Relaxed structures: SnGe2Si3N8

In SnGe2Si3N8, one Si atom in 6 (site 1 of 2) was replaced by Ga or In. All runs used one cell of 28 atoms, in which the atoms and the lattice relaxed.

Ga substituting for Si (site 1 of 2) in SnGe2Si3N8 (C2), 1 in 6, spin-polarized, relaxed in PBEsol (VASP):
28
Lattice="3.82 -2.7345 -4.854 -3.9786 -5.5478 0.0076 -3.9588 2.8471 -4.7732" pbc="T T T"
N -2.034 -0.967 -8.296
N -4.091 -3.217 -8.081
Ga -2.55 -4.382 -7.835
Si -1.573 -0.935 -6.64
N -0.065 -1.894 -6.378
N 0.471 -4.781 -6.089
N -1.387 0.755 -6.067
N -2.448 -4.853 -6.021
N -1.026 -7.26 -5.819
N -2.897 -1.687 -5.835
Ge -4.533 -0.963 -5.461
Ge 1.319 -0.991 -5.435
Sn -2.542 -3.328 -4.766
Sn -4.424 2.173 -4.777
Ge 0.359 -4.52 -4.185
Ge -1.484 0.994 -4.161
N -6.703 -3.317 -3.78
N -0.796 -3.161 -3.846
N 1.017 -1.003 -3.556
N -4.706 -0.909 -3.612
N -3.959 -3.778 -3.437
N -1.872 -0.598 -3.24
Si -0.503 -1.698 -3.012
Si -1.619 -6.232 -2.419
Si -3.455 -0.675 -2.415
Si -3.537 -3.745 -1.77
N -2.026 -4.712 -1.528
N -0.42 -2.128 -1.365

In substituting for Si (site 1 of 2) in SnGe2Si3N8 (C2), 1 in 6, spin-polarized, relaxed in PBEsol (VASP):
28
Lattice="3.9165 -2.7829 -4.9233 -4.0078 -5.5692 0.0214 -3.9742 2.8604 -4.7538" pbc="T T T"
N -2.015 -1.017 -8.331
N -4.187 -3.141 -8.115
In -2.485 -4.378 -7.894
Si -1.517 -0.973 -6.679
N 0.036 -1.916 -6.44
N 0.547 -4.822 -6.152
N -1.343 0.734 -6.098
N -2.367 -4.916 -5.912
N -2.841 -1.746 -5.87
N -0.942 -7.343 -5.808
Ge -4.478 -0.99 -5.509
Ge 1.418 -1.042 -5.423
Sn -4.501 2.089 -4.772
Sn -2.572 -3.362 -4.714
Ge 0.355 -4.511 -4.259
Ge -1.468 0.954 -4.189
N -0.766 -3.13 -3.932
N -6.797 -3.47 -3.767
N -4.583 -0.844 -3.677
N 1.046 -1.03 -3.569
N -4.016 -3.782 -3.396
N -1.823 -0.605 -3.224
Si -0.47 -1.709 -3.047
Si -1.642 -6.253 -2.427
Si -3.414 -0.655 -2.423
Si -3.568 -3.762 -1.727
N -2.034 -4.736 -1.507
N -0.399 -2.172 -1.418
